Relaxed structures: MgZnO2

Films of MgZnO2 with (010) faces were cut to different thicknesses. Each has the bulk's composition, and bare surfaces. The in-plane lattice was held at the bulk's, and all atoms relaxed.

The (010) surface of MgZnO2 (Pmmn), 4.2 Å film, relaxed in PBEsol (VASP):
8
Lattice="5.9872 0 0 0 3.008 0 0 0 15.1202" pbc="T T F"
O 5.234 0 6.437
O 2.266 0 6.495
Zn 0.754 1.504 6.546
Mg 3.754 1.504 6.534
Mg 2.234 0 8.587
Zn 5.233 0 8.574
O 3.722 1.504 8.625
O 0.754 1.504 8.683

The (010) surface of MgZnO2 (Pmmn), 6.4 Å film, relaxed in PBEsol (VASP):
12
Lattice="5.9872 0 0 0 3.008 0 0 0 17.2404" pbc="T T F"
O 2.267 0 6.49
O 5.234 0 6.462
Zn 0.76 1.504 6.508
Mg 3.752 1.504 6.543
Mg 2.221 0 8.62
Zn 5.243 0 8.62
O 0.77 1.504 8.62
O 3.699 1.504 8.62
Zn 0.76 1.504 10.732
Mg 3.752 1.504 10.697
O 2.267 0 10.75
O 5.234 0 10.778

The (010) surface of MgZnO2 (Pmmn), 8.5 Å film, relaxed in PBEsol (VASP):
16
Lattice="5.9872 0 0 0 3.008 0 0 0 19.3606" pbc="T T F"
O 2.26 0 6.492
O 5.231 0 6.456
Zn 0.761 1.504 6.515
Mg 3.744 1.504 6.544
Mg 2.224 0 8.63
Zn 5.239 0 8.591
O 0.771 1.504 8.639
O 3.698 1.504 8.618
O 2.289 0 10.742
O 5.217 0 10.722
Mg 3.763 1.504 10.73
Zn 0.748 1.504 10.77
Mg 2.243 0 12.816
Zn 5.226 0 12.845
O 0.756 1.504 12.905
O 3.727 1.504 12.868
